Relaxed structures: Sr3Fe2O5Br2

Biaxial strain was applied to Sr3Fe2O5Br2 in the (001) plane. Positive strain is tensile. The atoms and the rest of the lattice relaxed, so that the only stress is the imposed one.

Sr3Fe2O5Br2 (I4/mmm), spin-polarized, not the ground state, relaxed in r2SCAN+rVV10:
{"group": "I4/mmm", "cell": {"a": 3.943, "c": 25.494}, "sites": [["Br", "4e", 0, 0, 0.3001], ["Fe", "4e", 0, 0, 0.4257], ["O", "2b", 0, 0, 0.5], ["O", "8g", 0, 0.5, 0.0833], ["Sr", "2a", 0, 0, 0], ["Sr", "4e", 0, 0, 0.1454]]}

Sr3Fe2O5Br2 (I4/mmm), +0.5% biaxial strain in the (001) plane, spin-polarized, not the ground state, relaxed in PBE+D3(BJ):
{"group": "I4/mmm", "cell": {"a": 3.937, "c": 25.429}, "sites": [["Br", "4e", 0, 0, 0.3], ["Fe", "4e", 0, 0, 0.4253], ["O", "2b", 0, 0, 0.5], ["O", "8g", 0, 0.5, 0.082], ["Sr", "2a", 0, 0, 0], ["Sr", "4e", 0, 0, 0.1447]]}

Sr3Fe2O5Br2 (I4/mmm), +1% biaxial strain in the (001) plane, spin-polarized, not the ground state, relaxed in PBE+D3(BJ):
{"group": "I4/mmm", "cell": {"a": 3.956, "c": 25.247}, "sites": [["Br", "4e", 0, 0, 0.2997], ["Fe", "4e", 0, 0, 0.4249], ["O", "2b", 0, 0, 0.5], ["O", "8g", 0, 0.5, 0.0823], ["Sr", "2a", 0, 0, 0], ["Sr", "4e", 0, 0, 0.1452]]}

Sr3Fe2O5Br2 (I4/mmm), +1.5% biaxial strain in the (001) plane, spin-polarized, not the ground state, relaxed in PBE+D3(BJ):
{"group": "I4/mmm", "cell": {"a": 3.976, "c": 25.065}, "sites": [["Br", "4e", 0, 0, 0.2995], ["Fe", "4e", 0, 0, 0.4245], ["O", "2b", 0, 0, 0.5], ["O", "8g", 0, 0.5, 0.0826], ["Sr", "2a", 0, 0, 0], ["Sr", "4e", 0, 0, 0.1456]]}

Sr3Fe2O5Br2 (I4/mmm), +1.5% biaxial strain in the (001) plane, spin-polarized, not the ground state, relaxed in r2SCAN+rVV10:
{"group": "I4/mmm", "cell": {"a": 4.002, "c": 24.968}, "sites": [["Br", "4e", 0, 0, 0.2993], ["Fe", "4e", 0, 0, 0.4245], ["O", "2b", 0, 0, 0.5], ["O", "8g", 0, 0.5, 0.0843], ["Sr", "2a", 0, 0, 0], ["Sr", "4e", 0, 0, 0.1467]]}

Sr3Fe2O5Br2 (I4/mmm), +1.5% biaxial strain in the (001) plane, other dimensions held, spin-polarized, not the ground state, relaxed in PBE+D3(BJ):
{"group": "I4/mmm", "cell": {"a": 3.976, "c": 25.62}, "sites": [["Br", "4e", 0, 0, 0.3021], ["Fe", "4e", 0, 0, 0.426], ["O", "2b", 0, 0, 0.5], ["O", "8g", 0, 0.5, 0.0812], ["Sr", "2a", 0, 0, 0], ["Sr", "4e", 0, 0, 0.1431]]}
